Relaxed structures: KCl

In KCl, every K atom was replaced by Na or Cs. Each began in the structure of KCl, and the atoms and the lattice relaxed within its symmetry.

KCl (Fm-3m), relaxed in PBE (Quantum ESPRESSO):
{"group": "Fm-3m", "cell": {"a": 6.359}, "sites": [["Cl", "4b", 0, 0, 0.5], ["K", "4a", 0, 0, 0]]}

NaCl (Fm-3m), relaxed in PBE (Quantum ESPRESSO):
{"group": "Fm-3m", "cell": {"a": 5.702}, "sites": [["Cl", "4b", 0, 0, 0.5], ["Na", "4a", 0, 0, 0]]}
